MgRu2 (Fd-3m)

MgRu2 was built from MgCu2 (Fd-3m) by replacing Cu by Ru.

Our DFT code relaxed the cell in PBEsol, with our DFT code's soft PAW datasets, plane waves to 420 eV, Gaussian smearing of 0.1 eV. A copy was also relaxed with the machine-learned potential MACE-MPA-0.

Computing times, on virtual CPUs of a shared Intel Xeon (Granite Rapids) server
Method | k-points | One run
PBEsol (our DFT code) | 9×9×9 | 53 s on 1 CPU
MACE-MPA-0 | n/a | under 1 s on 1 CPU
One run is the wall time to compute the 6-atom cell from scratch, at fixed geometry with those k-points, plus any analysis of its bands, orbitals and charges, which differs between methods.

A machine-learned potential finds that this structure, once disturbed, distorts and gains at least 26 meV per atom. The plasma energy is the unscreened one, from the bands' slopes on the Fermi surface, which was sampled on a fine grid of its own, and not on the k-mesh. It is not the plasmon's energy, which is shifted by transitions between bands. Among metals that have been measured, Drude fits to optical data mostly come within 10% of such values for simple and noble metals. They are up to about 40% lower for transition metals and their compounds, and lower still for strongly correlated ones. The spins were started parallel, and another order may lie lower.

The crystal is cubic (Fd-3m). Its primitive cell in extended XYZ format, in Å:
6
Lattice="0 3.6029 3.6029 3.6029 0 3.6029 3.6029 3.6029 0" pbc="T T T"
Mg 3.603 3.603 3.603
Mg 5.404 5.404 5.404
Ru 2.702 0.901 2.702
Ru 2.702 2.702 0.901
Ru 0.901 2.702 2.702
Ru 0.901 0.901 0.901

Formation energy (eV/atom): PBEsol gives 0.233, MACE-MPA-0 gives 0.168
Spin moment per atom (μB): PBEsol gives 0.29
Volume per atom (Å³): PBEsol gives 15.59, MACE-MPA-0 gives 16.05
Drude plasma energy (mean over directions), in eV: PBEsol gives 4.83

It has no band gap in PBEsol, and the states at the Fermi level are mainly Ru d. Local-orbital LDA in the program SIESTA disagrees on the spin moment per atom, giving 0.00 μB.

At 0 K, PBEsol finds it unstable, with imaginary vibration at the zone centre (down to 90i cm⁻¹). In PBEsol it is unstable against its elements.